Relaxed structures: Mg4GaSn3

One point defect at a time was put into Mg4GaSn3: Ga-on-Mg antisite (13-fold site); Ga-on-Sn antisite (site 1 of 2); Sn vacancy (site 2 of 2). The perfect cell has 32 atoms. Its lattice was held, and the atoms relaxed.

Mg4GaSn3 (P4/mmm), relaxed in r2SCAN:
{"group": "P4/mmm", "cell": {"a": 3.245, "c": 16.951}, "sites": [["Ga", "1c", 0.5, 0.5, 0], ["Mg", "2g", 0, 0, 0.1083], ["Mg", "2g", 0, 0, 0.3709], ["Sn", "1d", 0.5, 0.5, 0.5], ["Sn", "2h", 0.5, 0.5, 0.2421]]}

Mg4GaSn3 (P4/mmm), relaxed in PBEsol:
{"group": "P4/mmm", "cell": {"a": 3.246, "c": 16.806}, "sites": [["Ga", "1c", 0.5, 0.5, 0], ["Mg", "2g", 0, 0, 0.1085], ["Mg", "2g", 0, 0, 0.3704], ["Sn", "1d", 0.5, 0.5, 0.5], ["Sn", "2h", 0.5, 0.5, 0.2415]]}

A neutral Ga-on-Mg antisite (13-fold site) in Mg4GaSn3 (P4/mmm), 32-atom cell, relaxed in r2SCAN:
{"group": "I4mm", "cell": {"a": 6.49, "c": 33.902}, "sites": [["Ga", "2a", 0, 0, 0.0557], ["Ga", "8c", 0.2364, 0.2364, 0.0005], ["Mg", "2a", 0, 0, 0.185], ["Mg", "2a", 0, 0, 0.3141], ["Mg", "2a", 0, 0, 0.4491], ["Mg", "2a", 0, 0, 0.551], ["Mg", "2a", 0, 0, 0.6859], ["Mg", "2a", 0, 0, 0.8148], ["Mg", "2a", 0, 0, 0.9422], ["Mg", "4b", 0, 0.5, 0.0548], ["Mg", "4b", 0, 0.5, 0.1852], ["Mg", "4b", 0, 0.5, 0.3144], ["Mg", "4b", 0, 0.5, 0.4464], ["Sn", "8c", 0.2479, 0.2479, 0.3788], ["Sn", "8c", 0.2491, 0.2491, 0.6208], ["Sn", "8c", 0.2496, 0.2496, 0.25]]}

A neutral Ga-on-Mg antisite (13-fold site) in Mg4GaSn3 (P4/mmm), 32-atom cell, relaxed in PBEsol:
{"group": "I4mm", "cell": {"a": 6.492, "c": 33.613}, "sites": [["Ga", "2a", 0, 0, 0.0557], ["Ga", "8c", 0.2388, 0.2388, 0.0007], ["Mg", "2a", 0, 0, 0.1847], ["Mg", "2a", 0, 0, 0.3143], ["Mg", "2a", 0, 0, 0.4486], ["Mg", "2a", 0, 0, 0.5517], ["Mg", "2a", 0, 0, 0.6853], ["Mg", "2a", 0, 0, 0.815], ["Mg", "2a", 0, 0, 0.9431], ["Mg", "4b", 0, 0.5, 0.055], ["Mg", "4b", 0, 0.5, 0.1846], ["Mg", "4b", 0, 0.5, 0.3146], ["Mg", "4b", 0, 0.5, 0.4464], ["Sn", "8c", 0.2481, 0.2481, 0.3792], ["Sn", "8c", 0.2497, 0.2497, 0.6203], ["Sn", "8c", 0.2498, 0.2498, 0.2499]]}

A neutral Ga-on-Sn antisite (site 1 of 2) in Mg4GaSn3 (P4/mmm), 32-atom cell, relaxed in r2SCAN:
{"group": "I4/mmm", "cell": {"a": 6.49, "c": 33.902}, "sites": [["Ga", "2b", 0, 0, 0.5], ["Ga", "4d", 0, 0.5, 0.25], ["Ga", "4e", 0, 0, 0.2502], ["Mg", "16m", 0.2452, 0.2452, 0.4371], ["Mg", "16m", 0.2494, 0.2494, 0.1956], ["Sn", "2a", 0, 0, 0], ["Sn", "4c", 0, 0.5, 0], ["Sn", "4e", 0, 0, 0.1277], ["Sn", "4e", 0, 0, 0.3712], ["Sn", "8g", 0, 0.5, 0.1283]]}

A neutral Ga-on-Sn antisite (site 1 of 2) in Mg4GaSn3 (P4/mmm), 32-atom cell, relaxed in PBEsol:
{"group": "I4/mmm", "cell": {"a": 6.492, "c": 33.613}, "sites": [["Ga", "2b", 0, 0, 0.5], ["Ga", "4d", 0, 0.5, 0.25], ["Ga", "4e", 0, 0, 0.2502], ["Mg", "16m", 0.2452, 0.2452, 0.4368], ["Mg", "16m", 0.2493, 0.2493, 0.1954], ["Sn", "2a", 0, 0, 0], ["Sn", "4c", 0, 0.5, 0], ["Sn", "4e", 0, 0, 0.1277], ["Sn", "4e", 0, 0, 0.371], ["Sn", "8g", 0, 0.5, 0.1286]]}

A neutral Sn vacancy (site 2 of 2) in Mg4GaSn3 (P4/mmm), 32-atom cell, relaxed in r2SCAN:
{"group": "I4mm", "cell": {"a": 6.49, "c": 33.902}, "sites": [["Ga", "2a", 0, 0, 0.2534], ["Ga", "2a", 0, 0, 0.7524], ["Ga", "4b", 0, 0.5, 0.2516], ["Mg", "8c", 0.2458, 0.2458, 0.4309], ["Mg", "8c", 0.2463, 0.2463, 0.3081], ["Mg", "8c", 0.2495, 0.2495, 0.1973], ["Mg", "8c", 0.2499, 0.2499, 0.0637], ["Sn", "2a", 0, 0, 0.1284], ["Sn", "2a", 0, 0, 0.4957], ["Sn", "2a", 0, 0, 0.628], ["Sn", "2a", 0, 0, 0.8704], ["Sn", "2a", 0, 0, 0.9975], ["Sn", "4b", 0, 0.5, 0.1295], ["Sn", "4b", 0, 0.5, 0.3712], ["Sn", "4b", 0, 0.5, 0.4998]]}

A neutral Sn vacancy (site 2 of 2) in Mg4GaSn3 (P4/mmm), 32-atom cell, relaxed in PBEsol:
{"group": "I4mm", "cell": {"a": 6.492, "c": 33.613}, "sites": [["Ga", "2a", 0, 0, 0.2527], ["Ga", "2a", 0, 0, 0.7526], ["Ga", "4b", 0, 0.5, 0.2517], ["Mg", "8c", 0.2448, 0.2448, 0.431], ["Mg", "8c", 0.2452, 0.2452, 0.308], ["Mg", "8c", 0.2498, 0.2498, 0.0639], ["Mg", "8c", 0.2499, 0.2499, 0.1971], ["Sn", "2a", 0, 0, 0.1287], ["Sn", "2a", 0, 0, 0.4962], ["Sn", "2a", 0, 0, 0.6284], ["Sn", "2a", 0, 0, 0.8702], ["Sn", "2a", 0, 0, 0.997], ["Sn", "4b", 0, 0.5, 0.1299], ["Sn", "4b", 0, 0.5, 0.3708], ["Sn", "4b", 0, 0.5, 0.4997]]}
